Computed properties of LiBiS2 (I-42d)

This crystal was derived from CuAsS2 (I-42d; itself made from CuAsSe2 by substitution) by replacing Cu by Li, then replacing As by Bi.

Method
We optimised the atoms and lattice with plane-wave PBEsol in GPAW, keeping the symmetry. We then ran the hybrid HSE06@PBE (GPAW) and AM05 (VASP) on the result. For comparison we relaxed it with the machine-learned potential SevenNet-l3i5.

Computing times, on virtual CPUs of a shared server
Method | k-points | One run
PBEsol (GPAW) | 10×10×10 | 5 min on 8 CPUs
HSE06@PBE (GPAW) | 5×5×5 | 5.7 min on 8 CPUs
SevenNet-l3i5 | n/a | under 1 s on 1 CPU
One run is the wall time to compute the 8-atom cell from scratch, at fixed geometry with those k-points, plus any analysis of its bands, orbitals and charges, which differs between methods.

A machine-learned potential finds that this structure, once disturbed, distorts and gains at least 12 meV per atom. The HSE06@PBE k-mesh misses a band edge, which was reached by a step of 0.09 eV along the PBEsol bands. Spin-orbit coupling is left out of the properties listed below, though the crystal holds Bi. The formation energy's elemental references include the S8 molecule.

Properties
Band gap (eV): PBEsol gives 0.94, HSE06@PBE gives 1.46, AM05 gives 1.06
Formation energy (eV/atom): PBEsol gives −0.610, SevenNet-l3i5 gives −0.647
Volume per atom (Å³): PBEsol gives 26.17, SevenNet-l3i5 gives 27.23

In PBEsol the gap is indirect; the valence edge is mainly S p; the conduction edge is mainly Bi p and S p.

Stability
At 0 K, SevenNet-l3i5 finds it unstable, with imaginary vibration at the zone centre (down to 29i cm⁻¹).

Structure
The crystal is tetragonal (I-42d). Its primitive cell in extended XYZ format, in Å:
8
Lattice="-2.9054 2.9054 6.2001 2.9054 -2.9054 6.2001 2.9054 2.9054 -6.2001" pbc="T T T"
S -1.253 1.453 7.75
S 1.453 1.652 -1.55
S 4.159 1.453 1.55
S 1.453 1.253 4.65
Li 2.905 0 3.1
Li 0 0 6.2
Bi 0 2.905 3.1
Bi 0 0 0

Li has 4 S at 2.47 Å; Bi has 4 S at 2.69 Å.